Relaxed structures: Ga2PAs

Hydrostatic pressure was applied to Ga2PAs. The atoms and the lattice relaxed at each pressure.

Ga2PAs (R3m), at 0.5 GPa, relaxed in r2SCAN (VASP):
{"group": "R3m", "cell": {"a": 3.921, "c": 19.215}, "sites": [["As", "3a", 0, 0, 0.6249], ["Ga", "3a", 0, 0, 0.0025], ["Ga", "3a", 0, 0, 0.4976], ["P", "3a", 0, 0, 0.1251]]}

Ga2PAs (R3m), at 0.5 GPa, relaxed in PBEsol (VASP):
{"group": "R3m", "cell": {"a": 3.914, "c": 19.182}, "sites": [["As", "3a", 0, 0, 0.3752], ["Ga", "3a", 0, 0, 0.5026], ["Ga", "3a", 0, 0, 0.9974], ["P", "3a", 0, 0, 0.8749]]}

Ga2PAs (R3m), at 0.5 GPa, relaxed in LDA (CP2K):
{"group": "R3m", "cell": {"a": 3.888, "c": 19.065}, "sites": [["As", "3a", 0, 0, 0.6248], ["Ga", "3a", 0, 0, 0.0026], ["Ga", "3a", 0, 0, 0.4975], ["P", "3a", 0, 0, 0.1251]]}

Ga2PAs (R3m), at 1 GPa, relaxed in r2SCAN (VASP):
{"group": "R3m", "cell": {"a": 3.913, "c": 19.177}, "sites": [["As", "3a", 0, 0, 0.3752], ["Ga", "3a", 0, 0, 0.5025], ["Ga", "3a", 0, 0, 0.9975], ["P", "3a", 0, 0, 0.8749]]}

Ga2PAs (R3m), at 1 GPa, relaxed in PBEsol (VASP):
{"group": "R3m", "cell": {"a": 3.906, "c": 19.141}, "sites": [["As", "3a", 0, 0, 0.3752], ["Ga", "3a", 0, 0, 0.5026], ["Ga", "3a", 0, 0, 0.9973], ["P", "3a", 0, 0, 0.8748]]}

Ga2PAs (R3m), at 1 GPa, relaxed in LDA (CP2K):
{"group": "R3m", "cell": {"a": 3.881, "c": 19.028}, "sites": [["As", "3a", 0, 0, 0.6248], ["Ga", "3a", 0, 0, 0.0026], ["Ga", "3a", 0, 0, 0.4975], ["P", "3a", 0, 0, 0.1251]]}

Ga2PAs (R3m), at 1.5 GPa, relaxed in r2SCAN (VASP):
{"group": "R3m", "cell": {"a": 3.906, "c": 19.139}, "sites": [["As", "3a", 0, 0, 0.6248], ["Ga", "3a", 0, 0, 0.0025], ["Ga", "3a", 0, 0, 0.4975], ["P", "3a", 0, 0, 0.1251]]}

Ga2PAs (R3m), at 1.5 GPa, relaxed in PBEsol (VASP):
{"group": "R3m", "cell": {"a": 3.898, "c": 19.104}, "sites": [["As", "3a", 0, 0, 0.6248], ["Ga", "3a", 0, 0, 0.0027], ["Ga", "3a", 0, 0, 0.4974], ["P", "3a", 0, 0, 0.1252]]}

Ga2PAs (R3m), at 1.5 GPa, relaxed in LDA (CP2K):
{"group": "R3m", "cell": {"a": 3.873, "c": 18.991}, "sites": [["As", "3a", 0, 0, 0.3752], ["Ga", "3a", 0, 0, 0.5025], ["Ga", "3a", 0, 0, 0.9974], ["P", "3a", 0, 0, 0.8749]]}

Ga2PAs (R3m), at 2 GPa, relaxed in r2SCAN (VASP):
{"group": "R3m", "cell": {"a": 3.898, "c": 19.105}, "sites": [["As", "3a", 0, 0, 0.3752], ["Ga", "3a", 0, 0, 0.5025], ["Ga", "3a", 0, 0, 0.9974], ["P", "3a", 0, 0, 0.8749]]}

Ga2PAs (R3m), at 2 GPa, relaxed in PBEsol (VASP):
{"group": "R3m", "cell": {"a": 3.89, "c": 19.066}, "sites": [["As", "3a", 0, 0, 0.3753], ["Ga", "3a", 0, 0, 0.5026], ["Ga", "3a", 0, 0, 0.9973], ["P", "3a", 0, 0, 0.8748]]}

Ga2PAs (R3m), at 2 GPa, relaxed in LDA (CP2K):
{"group": "R3m", "cell": {"a": 3.866, "c": 18.956}, "sites": [["As", "3a", 0, 0, 0.6248], ["Ga", "3a", 0, 0, 0.0026], ["Ga", "3a", 0, 0, 0.4975], ["P", "3a", 0, 0, 0.1252]]}
